Relaxed structures: Zr2Ru3PdSi3

One point defect at a time was put into Zr2Ru3PdSi3: Si vacancy (next to 1 Pd, 6 Ru and 2 Zr); Zr vacancy; Ru vacancy (site 2 of 2). The perfect cell has 36 atoms. Its lattice was held, and the atoms relaxed.

Zr2Ru3PdSi3 (Amm2), relaxed in PBEsol:
{"group": "Amm2", "cell": {"a": 3.732, "b": 10.851, "c": 6.633}, "sites": [["Pd", "2a", 0, 0, 0.5869], ["Ru", "2b", 0.5, 0, 0.2414], ["Ru", "4e", 0.5, 0.1286, 0.8748], ["Si", "2a", 0, 0, 0.9817], ["Si", "4e", 0.5, 0.1524, 0.5078], ["Zr", "4d", 0, 0.208, 0.2124]]}

A neutral Si vacancy (next to 1 Pd, 6 Ru and 2 Zr) in Zr2Ru3PdSi3 (Amm2), 36-atom cell, relaxed in r2SCAN:
{"group": "Amm2", "cell": {"a": 10.887, "b": 7.524, "c": 13.336}, "sites": [["Pd", "2a", 0, 0, 0.4694], ["Pd", "2a", 0, 0, 0.9462], ["Pd", "2b", 0.5, 0, 0.211], ["Pd", "2b", 0.5, 0, 0.7047], ["Ru", "4d", 0, 0.207, 0.1272], ["Ru", "4e", 0.5, 0.2359, 0.877], ["Ru", "8f", 0.125, 0.2328, 0.81], ["Ru", "8f", 0.369, 0.2315, 0.5616], ["Si", "2a", 0, 0, 0.2725], ["Si", "2b", 0.5, 0, 0.0247], ["Si", "2b", 0.5, 0, 0.4884], ["Si", "8f", 0.151, 0.2468, 0.9967], ["Si", "8f", 0.3439, 0.2398, 0.7439], ["Zr", "4c", 0.1683, 0, 0.6544], ["Zr", "4c", 0.2156, 0, 0.1428], ["Zr", "4c", 0.2767, 0, 0.3883], ["Zr", "4c", 0.2963, 0, 0.8981]]}

A neutral Si vacancy (next to 1 Pd, 6 Ru and 2 Zr) in Zr2Ru3PdSi3 (Amm2), 36-atom cell, relaxed in PBEsol:
{"group": "Amm2", "cell": {"a": 10.851, "b": 7.464, "c": 13.266}, "sites": [["Pd", "2a", 0, 0, 0.4689], ["Pd", "2a", 0, 0, 0.9473], ["Pd", "2b", 0.5, 0, 0.2127], ["Pd", "2b", 0.5, 0, 0.7041], ["Ru", "4d", 0, 0.2072, 0.1284], ["Ru", "4e", 0.5, 0.2327, 0.8771], ["Ru", "8f", 0.1242, 0.2291, 0.8095], ["Ru", "8f", 0.3689, 0.2296, 0.5611], ["Si", "2a", 0, 0, 0.2744], ["Si", "2b", 0.5, 0, 0.0261], ["Si", "2b", 0.5, 0, 0.4856], ["Si", "8f", 0.1509, 0.2469, 0.9966], ["Si", "8f", 0.3435, 0.239, 0.7439], ["Zr", "4c", 0.1686, 0, 0.6534], ["Zr", "4c", 0.216, 0, 0.1431], ["Zr", "4c", 0.2761, 0, 0.3876], ["Zr", "4c", 0.2964, 0, 0.8991]]}

A neutral Zr vacancy in Zr2Ru3PdSi3 (Amm2), 36-atom cell, relaxed in r2SCAN:
35
Lattice="7.5244 0 0 3.7622 0 -6.6681 0 10.887 0" pbc="T T T"
Si 3.758 7.087 -6.581
Si 7.529 7.087 -6.581
Si 3.885 3.651 -6.53
Si 7.401 3.651 -6.53
Pd 9.405 5.349 -6.131
Pd 5.643 5.466 -6.067
Zr 5.643 8.757 -5.265
Zr 9.405 2.197 -5.241
Zr 9.405 8.633 -5.236
Ru 3.729 0.018 -5.069
Ru 7.558 0.018 -5.069
Ru 3.883 4.021 -4.183
Ru 7.404 4.021 -4.183
Ru 3.699 6.858 -4.134
Ru 7.588 6.858 -4.134
Si 9.405 5.21 -3.578
Si 5.643 5.596 -3.46
Si 3.946 1.715 -3.392
Si 7.341 1.715 -3.392
Si 3.712 9.245 -3.254
Si 7.574 9.245 -3.254
Pd 1.881 0.086 -2.787
Pd 5.643 10.8 -2.79
Zr 1.881 3.024 -1.899
Zr 5.643 3.388 -1.862
Zr 1.881 7.556 -1.949
Zr 5.643 7.805 -1.841
Ru 3.67 5.41 -1.694
Ru 7.616 5.41 -1.694
Ru 3.904 1.407 -0.914
Ru 7.383 1.407 -0.914
Ru 3.575 9.488 -0.805
Ru 7.712 9.488 -0.805
Si 5.643 10.724 -0.217
Si 1.881 0.427 -0.009

A neutral Zr vacancy in Zr2Ru3PdSi3 (Amm2), 36-atom cell, relaxed in PBEsol:
35
Lattice="7.4636 0 0 3.7318 0 -6.6331 0 10.8512 0" pbc="T T T"
Si 5.598 0.443 -6.622
Si 3.88 3.628 -6.497
Si 7.315 3.628 -6.497
Si 3.721 7.063 -6.545
Si 7.475 7.063 -6.545
Pd 9.33 5.304 -6.095
Pd 5.598 5.474 -6.028
Zr 9.33 2.196 -5.222
Zr 9.33 8.595 -5.215
Zr 5.598 8.726 -5.234
Ru 3.685 0.016 -5.05
Ru 7.51 0.016 -5.05
Ru 3.874 4.014 -4.162
Ru 7.321 4.014 -4.162
Ru 3.66 6.836 -4.101
Ru 7.536 6.836 -4.101
Si 9.33 5.181 -3.556
Si 3.931 1.715 -3.39
Si 7.264 1.715 -3.39
Si 5.598 5.596 -3.413
Si 3.673 9.215 -3.235
Si 7.523 9.215 -3.235
Pd 1.866 0.097 -2.777
Pd 5.598 10.761 -2.786
Zr 1.866 2.998 -1.91
Zr 1.866 7.523 -1.936
Zr 5.598 3.381 -1.845
Zr 5.598 7.8 -1.824
Ru 3.641 5.388 -1.685
Ru 7.555 5.388 -1.685
Ru 3.879 1.397 -0.916
Ru 7.316 1.397 -0.916
Ru 3.523 9.462 -0.794
Ru 7.673 9.462 -0.794
Si 5.598 10.673 -0.224

A neutral Ru vacancy (site 2 of 2) in Zr2Ru3PdSi3 (Amm2), 36-atom cell, relaxed in r2SCAN:
{"group": "Amm2", "cell": {"a": 10.887, "b": 7.524, "c": 13.336}, "sites": [["Pd", "4d", 0, 0.2455, 0.7101], ["Pd", "4e", 0.5, 0.2493, 0.9565], ["Ru", "2a", 0, 0, 0.3791], ["Ru", "2b", 0.5, 0, 0.1294], ["Ru", "2b", 0.5, 0, 0.6284], ["Ru", "4c", 0.1239, 0, 0.0577], ["Ru", "4c", 0.1305, 0, 0.5654], ["Ru", "4c", 0.3666, 0, 0.3115], ["Ru", "4c", 0.3717, 0, 0.8136], ["Si", "4c", 0.1483, 0, 0.2426], ["Si", "4c", 0.1525, 0, 0.7453], ["Si", "4c", 0.3457, 0, 0.9955], ["Si", "4c", 0.3469, 0, 0.4952], ["Si", "4d", 0, 0.2427, 0.5146], ["Si", "4e", 0.5, 0.2499, 0.7602], ["Zr", "8f", 0.2047, 0.2474, 0.3936], ["Zr", "8f", 0.2928, 0.2498, 0.6431]]}

A neutral Ru vacancy (site 2 of 2) in Zr2Ru3PdSi3 (Amm2), 36-atom cell, relaxed in PBEsol:
{"group": "Amm2", "cell": {"a": 10.851, "b": 7.464, "c": 13.266}, "sites": [["Pd", "4d", 0, 0.2465, 0.7096], ["Pd", "4e", 0.5, 0.2493, 0.9567], ["Ru", "2a", 0, 0, 0.3793], ["Ru", "2b", 0.5, 0, 0.1296], ["Ru", "2b", 0.5, 0, 0.6287], ["Ru", "4c", 0.1243, 0, 0.0576], ["Ru", "4c", 0.1302, 0, 0.5651], ["Ru", "4c", 0.3671, 0, 0.3114], ["Ru", "4c", 0.3719, 0, 0.8133], ["Si", "4c", 0.1489, 0, 0.2428], ["Si", "4c", 0.1506, 0, 0.7465], ["Si", "4c", 0.3456, 0, 0.9957], ["Si", "4c", 0.3466, 0, 0.4952], ["Si", "4d", 0, 0.2438, 0.5134], ["Si", "4e", 0.5, 0.2498, 0.2597], ["Zr", "8f", 0.205, 0.2479, 0.3937], ["Zr", "8f", 0.2923, 0.2489, 0.6436]]}
